Relaxed structures: SiC

In SiC, every Si atom was replaced by Zr, Sn or Ta. Each began in the structure of SiC, and the atoms and the lattice relaxed within its symmetry.

ZrC (P63/mmc), relaxed in PBEsol (GPAW):
{"group": "P6_3/mmc", "cell": {"a": 3.85, "c": 4.671}, "sites": [["C", "2d", "1/3", "2/3", 0.75], ["Zr", "2c", "1/3", "2/3", 0.25]]}
